Relaxed structures: La2Au3AgAl4

One point defect at a time was put into La2Au3AgAl4: Au-on-Al antisite (site 2 of 3); La vacancy; Ag-on-Au antisite (5-fold site). The perfect cell has 30 atoms. Its lattice was held, and the atoms relaxed.

A neutral Au-on-Al antisite (site 2 of 3) in La2Au3AgAl4 (P-4m2), 30-atom cell, relaxed in r2SCAN:
{"group": "C222", "cell": {"a": 6.276, "b": 18.829, "c": 10.592}, "sites": [["Ag", "2a", 0, 0, 0], ["Ag", "4g", 0, 0.3342, 0], ["Al", "2c", 0, 0.5, 0.5], ["Al", "4h", 0, 0.1663, 0.5], ["Al", "4h", 0, 0.328, 0.5], ["Al", "4k", 0.25, 0.25, 0.1283], ["Al", "8l", 0.2491, 0.4171, 0.8716], ["Au", "2b", 0, 0.5, 0], ["Au", "2d", 0, 0, 0.5], ["Au", "4g", 0, 0.1665, 0], ["Au", "4k", 0.25, 0.25, 0.3676], ["Au", "8l", 0.2303, 0.4108, 0.634], ["La", "4k", 0.25, 0.25, 0.7519], ["La", "8l", 0.2432, 0.082, 0.2549]]}

A neutral Au-on-Al antisite (site 2 of 3) in La2Au3AgAl4 (P-4m2), 30-atom cell, relaxed in PBEsol:
{"group": "C222", "cell": {"a": 6.234, "b": 18.703, "c": 10.488}, "sites": [["Ag", "2a", 0, 0, 0], ["Ag", "4g", 0, 0.3336, 0], ["Al", "2c", 0, 0.5, 0.5], ["Al", "4h", 0, 0.1651, 0.5], ["Al", "4h", 0, 0.3287, 0.5], ["Al", "4k", 0.25, 0.25, 0.1295], ["Al", "8l", 0.2493, 0.4169, 0.872], ["Au", "2b", 0, 0.5, 0], ["Au", "2d", 0, 0, 0.5], ["Au", "4g", 0, 0.1668, 0], ["Au", "4k", 0.25, 0.25, 0.3685], ["Au", "8l", 0.2307, 0.4114, 0.6346], ["La", "4k", 0.25, 0.25, 0.7509], ["La", "8l", 0.2429, 0.0818, 0.2549]]}

A neutral La vacancy in La2Au3AgAl4 (P-4m2), 30-atom cell, relaxed in r2SCAN:
29
Lattice="-4.4381 -4.4381 0 -8.8761 4.4381 0 0 0 -10.592" pbc="T T T"
Au -6.657 -2.219 -10.572
Ag -8.898 0.016 -10.586
Ag -4.438 0 -10.585
Ag -8.854 4.422 -10.586
Al -11.095 0 -9.154
Al -6.682 0.047 -9.199
Al -2.194 -0.047 -9.199
La -4.461 -2.196 -7.925
La -4.416 2.196 -7.925
Au -6.634 -0.021 -6.657
Au -2.242 0.021 -6.657
Au -11.095 0 -6.646
Al -6.657 -2.219 -5.263
Al -8.857 0.034 -5.336
Al -4.438 0 -5.262
Al -11.063 2.237 -5.332
Al -6.689 2.202 -5.332
Al -8.895 4.404 -5.336
Au -8.888 -2.204 -3.927
Au -4.426 -2.234 -3.927
Au -8.876 2.219 -3.918
La -11.095 0 -2.736
La -6.654 0.002 -2.661
La -2.222 -0.002 -2.661
Al -8.855 -2.226 -1.372
Al -4.46 -2.212 -1.372
Al -8.876 2.219 -1.375
Au -11.109 2.197 -0.015
Au -6.643 2.241 -0.015

A neutral La vacancy in La2Au3AgAl4 (P-4m2), 30-atom cell, relaxed in PBEsol:
29
Lattice="-4.4085 -4.4085 0 -8.8169 4.4085 0 0 0 -10.4875" pbc="T T T"
Au -6.613 -2.204 -10.462
Ag -4.408 0 -10.479
Al -11.021 0 -9.072
Al -6.638 0.045 -9.11
Al -2.179 -0.045 -9.11
La -4.434 -2.179 -7.845
La -4.383 2.179 -7.845
Au -11.021 0 -6.585
Au -6.59 -0.021 -6.595
Au -2.227 0.021 -6.595
Al -8.799 0.029 -5.277
Al -10.993 2.22 -5.274
Al -6.641 2.188 -5.274
Al -8.835 4.379 -5.277
Al -6.613 -2.204 -5.21
Al -4.408 0 -5.209
Au -8.829 -2.19 -3.886
Au -4.396 -2.219 -3.886
Au -8.817 2.204 -3.874
La -11.021 0 -2.707
La -6.61 0.002 -2.635
La -2.207 -0.002 -2.635
Al -8.791 -2.213 -1.363
Al -4.434 -2.195 -1.363
Al -8.817 2.204 -1.36
Ag -8.839 0.011 0.001
Au -11.038 2.182 -0.018
Au -6.596 2.226 -0.018
Ag -8.795 4.398 0.001

A neutral Ag-on-Au antisite (5-fold site) in La2Au3AgAl4 (P-4m2), 30-atom cell, relaxed in r2SCAN:
30
Lattice="-4.4381 -4.4381 0 -8.8761 4.4381 0 0 0 -10.592" pbc="T T T"
Ag -4.436 -4.431 -10.588
Au -6.657 -2.219 -10.591
Au -2.226 -2.22 -10.587
Ag -8.878 -0.007 -10.588
Ag -4.438 0 -10.591
Au -6.65 2.22 -10.587
Al -11.095 0 -9.203
Al -6.661 0.004 -9.208
Al -2.215 -0.004 -9.208
La -4.448 -2.21 -7.946
La -8.876 2.219 -7.932
La -4.428 2.21 -7.946
Au -11.095 0 -6.663
Au -6.656 -0.002 -6.663
Au -2.22 0.002 -6.663
Al -4.44 -4.411 -5.311
Al -6.657 -2.219 -5.296
Al -2.246 -2.217 -5.311
Al -8.874 -0.027 -5.311
Al -4.438 0 -5.297
Al -6.63 2.217 -5.311
Au -4.439 -2.217 -3.926
Ag -8.876 2.219 -3.938
Au -4.437 2.217 -3.926
La -11.095 0 -2.647
La -6.652 -0.005 -2.649
La -2.224 0.005 -2.649
Al -4.44 -2.217 -1.384
Al -8.876 2.219 -1.354
Al -4.436 2.217 -1.384

A neutral Ag-on-Au antisite (5-fold site) in La2Au3AgAl4 (P-4m2), 30-atom cell, relaxed in PBEsol:
30
Lattice="-4.4085 -4.4085 0 -8.8169 4.4085 0 0 0 -10.4875" pbc="T T T"
Ag -4.407 -4.405 -10.485
Au -6.613 -2.204 -10.486
Au -2.208 -2.205 -10.484
Ag -8.818 -0.003 -10.485
Ag -4.408 0 -10.486
Au -6.609 2.205 -10.484
Al -11.021 0 -9.111
Al -6.616 0.003 -9.114
Al -2.201 -0.003 -9.114
La -4.417 -2.196 -7.868
La -8.817 2.204 -7.856
La -4.4 2.197 -7.868
Au -11.021 0 -6.599
Au -6.611 -0.002 -6.598
Au -2.206 0.002 -6.598
Al -4.41 -4.389 -5.255
Al -2.223 -2.203 -5.256
Al -8.816 -0.019 -5.255
Al -6.594 2.203 -5.256
Al -6.613 -2.204 -5.242
Al -4.408 0 -5.243
Au -4.408 -2.204 -3.886
Ag -8.817 2.204 -3.898
Au -4.409 2.204 -3.886
La -11.021 0 -2.618
La -6.607 -0.005 -2.622
La -2.21 0.005 -2.622
Al -4.409 -2.204 -1.372
Al -8.817 2.204 -1.357
Al -4.408 2.204 -1.372
